Relaxed structures: LiO2Cl

In LiO2Cl, every Cl atom was replaced by F, Br or I. Each began in the structure of LiO2Cl, and the atoms and the lattice relaxed within its symmetry.

LiO2Cl (P42/ncm), relaxed in rev-vdW-DF2 (VASP):
{"group": "P4_2/ncm", "origin": 2, "cell": {"a": 4.722, "c": 10.061}, "sites": [["Cl", "4e", 0.25, 0.25, 0.4375], ["Li", "4b", 0.25, 0.75, 0.25], ["O", "8i", 0.0547, 0.0547, 0.3454]]}

LiO2Cl (P42/ncm), relaxed in BEEF-vdW (VASP) (doubtful: it relaxed to a cell whose proportions differ from the given one's by over 8%):
{"group": "P4_2/ncm", "origin": 2, "cell": {"a": 4.758, "c": 11.069}, "sites": [["Cl", "4e", 0.25, 0.25, 0.4208], ["Li", "4b", 0.25, 0.75, 0.25], ["O", "8i", 0.055, 0.055, 0.3388]]}

LiO2Cl (P42/ncm), relaxed in r2SCAN+D3(BJ) (VASP):
{"group": "P4_2/ncm", "origin": 2, "cell": {"a": 4.707, "c": 9.777}, "sites": [["Cl", "4e", 0.25, 0.25, 0.4383], ["Li", "4b", 0.25, 0.75, 0.25], ["O", "8i", 0.0566, 0.0566, 0.3447]]}

LiO2Cl (P42/ncm), relaxed in PBEsol+D3 (SIESTA) (doubtful: it relaxed to a cell whose proportions differ from the given one's by over 8%):
{"group": "P4_2/ncm", "origin": 2, "cell": {"a": 4.775, "c": 9.252}, "sites": [["Cl", "4e", 0.25, 0.25, 0.4478], ["Li", "4b", 0.25, 0.75, 0.25], ["O", "8i", 0.0564, 0.0564, 0.3458]]}

LiO2F (P42/ncm), unstable to distortion according to a learned potential, relaxed in r2SCAN+D3(BJ) (VASP):
{"group": "P4_2/ncm", "origin": 2, "cell": {"a": 4.839, "c": 8.704}, "sites": [["F", "4e", 0.25, 0.25, 0.4229], ["Li", "4b", 0.25, 0.75, 0.25], ["O", "8i", 0.0632, 0.0632, 0.3309]]}

LiO2Br (P42/ncm), relaxed in r2SCAN+D3(BJ) (VASP):
{"group": "P4_2/ncm", "origin": 2, "cell": {"a": 4.88, "c": 9.271}, "sites": [["Br", "4e", 0.25, 0.25, 0.4595], ["Li", "4b", 0.25, 0.75, 0.25], ["O", "8i", 0.0502, 0.0502, 0.3425]]}

LiO2I (P42/ncm), relaxed in BEEF-vdW (VASP):
{"group": "P4_2/ncm", "origin": 2, "cell": {"a": 5.176, "c": 9.243}, "sites": [["I", "4e", 0.25, 0.25, 0.4824], ["Li", "4b", 0.25, 0.75, 0.25], ["O", "8i", 0.0527, 0.0527, 0.3425]]}

LiO2I (P42/ncm), relaxed in r2SCAN+D3(BJ) (VASP):
{"group": "P4_2/ncm", "origin": 2, "cell": {"a": 5.041, "c": 8.722}, "sites": [["I", "4e", 0.25, 0.25, 0.0014], ["Li", "4b", 0.25, 0.75, 0.25], ["O", "8i", 0.0577, 0.0577, 0.3465]]}

LiO2I (P42/ncm), relaxed in PBEsol+D3 (SIESTA):
{"group": "P4_2/ncm", "origin": 2, "cell": {"a": 4.991, "c": 8.609}, "sites": [["I", "4e", 0.25, 0.25, 0.0174], ["Li", "4b", 0.25, 0.75, 0.25], ["O", "8i", 0.0542, 0.0542, 0.3458]]}

LiO2Br (P42/ncm), held on the lattice of LiO2Cl, relaxed in rev-vdW-DF2 (VASP):
{"group": "P4_2/ncm", "origin": 2, "cell": {"a": 4.722, "c": 10.062}, "sites": [["Br", "4e", 0.25, 0.25, 0.4581], ["Li", "4b", 0.25, 0.75, 0.25], ["O", "8i", 0.0399, 0.0399, 0.3488]]}

LiO2Br (P42/ncm), held on the lattice of LiO2Cl, relaxed in r2SCAN+D3(BJ) (VASP):
{"group": "P4_2/ncm", "origin": 2, "cell": {"a": 4.718, "c": 9.74}, "sites": [["Br", "4e", 0.25, 0.25, 0.4577], ["Li", "4b", 0.25, 0.75, 0.25], ["O", "8i", 0.0431, 0.0431, 0.3465]]}
